Relaxed structures: Ag2PbSnSe4

Shear strain was applied to Ag2PbSnSe4 between [110] and [001]. The strain is the decrease of the right angle between them, in hundredths of a radian. Only the atoms relaxed in the strained cells.

Ag2PbSnSe4 (I-4), +1.12% shear strain between [110] and [001], relaxed in PBE (VASP):
8
Lattice="0.036 6.4361 -4.4184 0.036 6.4361 4.4184 4.3824 -6.4113 0" pbc="T T T"
Se 0.137 8.19 -2.408
Ag 2.242 3.23 -2.182
Se 2.003 -1.763 -0.057
Pb 4.388 0.026 -0.011
Se 2.412 4.715 0.08
Sn 2.229 3.231 2.213
Se 4.38 1.779 2.385
Ag 4.411 0.024 4.399

Ag2PbSnSe4 (I-4), +2.25% shear strain between [110] and [001], relaxed in PBE (VASP):
8
Lattice="0.0724 6.4361 -4.4184 0.0724 6.4361 4.4184 4.3461 -6.3864 0" pbc="T T T"
Se 0.209 8.185 -2.422
Ag 2.284 3.24 -2.147
Se 1.978 -1.777 -0.041
Pb 4.35 0.055 -0.022
Se 2.421 4.755 0.095
Sn 2.249 3.244 2.219
Se 4.414 1.808 2.369
Ag 4.403 0.048 4.368

Ag2PbSnSe4 (I-4), +3.38% shear strain between [110] and [001], relaxed in PBE (VASP):
8
Lattice="0.1087 6.4361 -4.4184 0.1087 6.4361 4.4184 4.3097 -6.3614 0" pbc="T T T"
Se 0.281 8.18 -2.434
Ag 2.325 3.25 -2.119
Se 1.957 -1.787 -0.026
Pb 4.315 0.087 -0.031
Se 2.431 4.789 0.106
Sn 2.269 3.258 2.225
Se 4.447 1.835 2.357
Ag 4.392 0.069 4.34
